Relaxed structures: RuCo

Biaxial strain was applied to RuCo in the (001) plane. Positive strain is tensile. Indices refer to the conventional cell of the ordered crystal (Pm). On the cubic axes of the simpler crystal in which Co and Ru aren't told apart, (001) is of the type {111}. The atoms and the rest of the lattice relaxed, so that the only stress is the imposed one.

RuCo (Pm), -0.75% biaxial strain in the (001) plane, spin-polarized, relaxed in PBEsol:
{"group": "Pm", "cell": {"a": 4.406, "b": 2.562, "c": 8.474, "beta": 100.31}, "sites": [["Co", "1a", 0.2426, 0, 0.7446], ["Co", "1b", 0.006, 0.5, 0.5062], ["Co", "1b", 0.2499, 0.5, 0.2507], ["Co", "1b", 0.7484, 0.5, 0.7474], ["Ru", "1a", 0.0007, 0, 0.9951], ["Ru", "1a", 0.4972, 0, 0.5021], ["Ru", "1a", 0.7564, 0, 0.2553], ["Ru", "1b", 0.4989, 0.5, 0.9986]]}

RuCo (Pm), +0.75% biaxial strain in the (001) plane, spin-polarized, relaxed in PBEsol:
{"group": "Pm", "cell": {"a": 4.473, "b": 2.601, "c": 8.417, "beta": 100.52}, "sites": [["Co", "1a", 0.2412, 0, 0.7442], ["Co", "1b", 0.0083, 0.5, 0.5062], ["Co", "1b", 0.2486, 0.5, 0.2507], ["Co", "1b", 0.7498, 0.5, 0.7473], ["Ru", "1a", 0.001, 0, 0.9957], ["Ru", "1a", 0.4971, 0, 0.502], ["Ru", "1a", 0.7556, 0, 0.2551], ["Ru", "1b", 0.4984, 0.5, 0.9988]]}

RuCo (Pm), +1.5% biaxial strain in the (001) plane, spin-polarized, relaxed in PBEsol:
{"group": "Pm", "cell": {"a": 4.506, "b": 2.62, "c": 8.389, "beta": 100.61}, "sites": [["Co", "1a", 0.24, 0, 0.7441], ["Co", "1b", 0.0098, 0.5, 0.5062], ["Co", "1b", 0.2478, 0.5, 0.2507], ["Co", "1b", 0.7511, 0.5, 0.7472], ["Ru", "1a", 0.0012, 0, 0.9961], ["Ru", "1a", 0.4969, 0, 0.502], ["Ru", "1a", 0.7551, 0, 0.255], ["Ru", "1b", 0.498, 0.5, 0.9987]]}

RuCo (Pm), +1.5% biaxial strain in the (001) plane, other dimensions held, spin-polarized, relaxed in PBEsol:
{"group": "Pm", "cell": {"a": 4.506, "b": 2.62, "c": 8.449, "beta": 100.57}, "sites": [["Co", "1a", 0.2405, 0, 0.7441], ["Co", "1b", 0.0096, 0.5, 0.5063], ["Co", "1b", 0.2481, 0.5, 0.2504], ["Co", "1b", 0.7505, 0.5, 0.7472], ["Ru", "1a", 0.0008, 0, 0.996], ["Ru", "1a", 0.4973, 0, 0.5017], ["Ru", "1a", 0.7548, 0, 0.2548], ["Ru", "1b", 0.4983, 0.5, 0.9995]]}
